Relaxed structures: Ag4Al3

One point defect at a time was put into Ag4Al3: Ag-on-Al antisite; Al-on-Ag antisite (site 1 of 2); Ag vacancy (site 2 of 2). The perfect cell has 28 atoms. Its lattice was held, and the atoms relaxed.

A neutral Ag-on-Al antisite in Ag4Al3 (R3), 28-atom cell, relaxed in r2SCAN:
28
Lattice="-3.7973 -6.5772 0 3.7973 -6.5772 0 -3.7973 2.1924 9.1916" pbc="T T T"
Al 1.099 -5.667 0.128
Al -1.664 -4.71 0.129
Al 0.532 -2.8 0.126
Ag -0.504 -10.376 0.195
Ag 1.628 -8.434 0.222
Ag -1.125 -7.573 0.19
Ag -0.024 -4.375 2.313
Ag -1.158 -11.93 2.448
Al -1.627 -9.111 2.443
Al 0.552 -7.201 2.433
Ag -2.14 -6.262 2.426
Al -2.701 -3.498 2.48
Ag -0.492 -1.571 2.49
Ag -3.787 -2.16 4.623
Al -2.679 -7.799 4.727
Ag -3.222 -5.035 4.725
Al -1.611 -0.29 4.721
Ag -2.172 -10.569 4.782
Ag -0.454 -5.96 4.769
Ag -1.083 -3.099 4.802
Al -3.269 -9.369 7.014
Ag -3.829 -6.607 6.981
Al -1.676 -4.713 6.988
Al -2.682 0.958 7.004
Ag -1.139 -7.51 7.078
Ag -4.331 -3.759 7.127
Ag -2.201 -1.841 7.09
Ag -0.012 -4.399 9.178

A neutral Ag-on-Al antisite in Ag4Al3 (R3), 28-atom cell, relaxed in PBEsol:
28
Lattice="-3.7813 -6.5494 0 3.7813 -6.5494 0 -3.7813 2.1831 9.1105" pbc="T T T"
Al 1.124 -5.629 0.119
Al -1.66 -4.724 0.129
Al 0.5 -2.769 0.123
Ag -0.489 -10.328 0.2
Ag 1.608 -8.392 0.221
Ag -1.126 -7.549 0.188
Ag -0.02 -4.359 2.291
Ag -1.155 -11.893 2.425
Al -1.627 -9.101 2.418
Al 0.523 -7.158 2.411
Ag -2.14 -6.234 2.404
Al -2.668 -3.484 2.474
Ag -0.488 -1.565 2.467
Ag -3.769 -2.152 4.584
Ag -2.165 -10.518 4.741
Al -2.635 -7.74 4.683
Ag -0.442 -5.928 4.728
Ag -3.22 -5.01 4.68
Al -1.598 -0.304 4.68
Ag -1.074 -3.09 4.76
Ag -3.814 -6.579 6.925
Al -1.683 -4.726 6.911
Al -2.65 0.971 6.943
Al -3.28 -9.311 6.951
Ag -1.135 -7.494 7.02
Ag -2.197 -1.819 7.028
Ag -4.297 -3.74 7.06
Ag -0.018 -4.38 9.095

A neutral Al-on-Ag antisite (site 1 of 2) in Ag4Al3 (R3), 28-atom cell, relaxed in r2SCAN:
{"group": "R3", "cell": {"a": 7.595, "c": 27.575}, "sites": [["Ag", "3a", 0, 0, 0.2491], ["Ag", "3a", 0, 0, 0.4993], ["Ag", "3a", 0, 0, 0.7499], ["Ag", "9b", 0.0533, 0.2413, 0.1597], ["Ag", "9b", 0.0536, 0.2419, 0.4097], ["Ag", "9b", 0.0585, 0.2409, 0.9103], ["Ag", "9b", 0.0635, 0.2484, 0.6598], ["Al", "3a", 0, 0, 0.9963], ["Al", "9b", 0.1424, 0.7125, 0.9958], ["Al", "9b", 0.1425, 0.719, 0.4954], ["Al", "9b", 0.1443, 0.716, 0.7449], ["Al", "9b", 0.1479, 0.7223, 0.2454]]}

A neutral Al-on-Ag antisite (site 1 of 2) in Ag4Al3 (R3), 28-atom cell, relaxed in PBEsol:
{"group": "R3", "cell": {"a": 7.563, "c": 27.331}, "sites": [["Ag", "3a", 0, 0, 0.2501], ["Ag", "3a", 0, 0, 0.5006], ["Ag", "3a", 0, 0, 0.751], ["Ag", "9b", 0.1451, 0.4257, 0.257], ["Ag", "9b", 0.148, 0.4259, 0.5069], ["Ag", "9b", 0.1505, 0.4189, 0.0069], ["Ag", "9b", 0.1531, 0.426, 0.7565], ["Al", "3a", 0, 0, 0.0045], ["Al", "9b", 0.0488, 0.8112, 0.6708], ["Al", "9b", 0.0542, 0.8127, 0.9215], ["Al", "9b", 0.0583, 0.812, 0.1712], ["Al", "9b", 0.0614, 0.8172, 0.4212]]}

A neutral Ag vacancy (site 2 of 2) in Ag4Al3 (R3), 28-atom cell, relaxed in r2SCAN:
27
Lattice="-3.7973 -6.5772 0 3.7973 -6.5772 0 -3.7973 2.1924 9.1916" pbc="T T T"
Ag 3.771 -6.569 0.027
Al 1.107 -5.653 0.123
Al -1.68 -4.712 0.146
Ag 1.624 -8.407 0.201
Ag -1.158 -7.534 0.2
Al 0.529 -2.818 0.153
Ag -0.554 -10.386 0.284
Ag 0.128 -4.412 2.309
Al -1.621 -9.049 2.431
Al 0.584 -7.138 2.412
Al -2.674 -3.437 2.437
Ag -2.252 -6.163 2.482
Ag -0.548 -1.565 2.511
Ag -3.809 -2.229 4.608
Ag -2.118 -10.67 4.724
Al -2.705 -7.807 4.707
Ag -0.462 -5.997 4.747
Al -3.279 -4.984 4.701
Al -1.619 -0.302 4.692
Ag -1.082 -3.169 4.806
Al -3.262 -9.378 7.014
Ag -3.801 -6.582 6.95
Al -1.648 -4.732 6.996
Al -2.692 0.924 7.021
Ag -1.129 -7.539 7.08
Ag -4.318 -3.776 7.105
Ag -2.172 -1.823 7.076

A neutral Ag vacancy (site 2 of 2) in Ag4Al3 (R3), 28-atom cell, relaxed in PBEsol:
27
Lattice="-3.7813 -6.5494 0 3.7813 -6.5494 0 -3.7813 2.1831 9.1105" pbc="T T T"
Ag 3.763 -6.541 0.029
Al 1.163 -5.6 0.138
Al -1.663 -4.735 0.141
Ag 1.61 -8.353 0.199
Ag -1.152 -7.521 0.205
Al 0.496 -2.778 0.151
Ag -0.514 -10.332 0.258
Ag 0.102 -4.386 2.292
Al -1.616 -9.084 2.407
Al 0.546 -7.09 2.39
Al -2.623 -3.413 2.41
Ag -2.247 -6.143 2.464
Ag -0.541 -1.542 2.491
Al -3.309 -4.951 4.645
Ag -3.799 -2.221 4.567
Ag -2.13 -10.616 4.694
Al -2.666 -7.766 4.662
Ag -0.455 -5.97 4.711
Al -1.624 -0.335 4.653
Ag -1.09 -3.168 4.762
Ag -3.783 -6.551 6.886
Al -1.646 -4.745 6.931
Al -3.279 -9.315 6.952
Ag -1.129 -7.522 7.022
Ag -4.277 -3.757 7.049
Ag -2.175 -1.801 7.012
Al -2.648 0.942 6.96
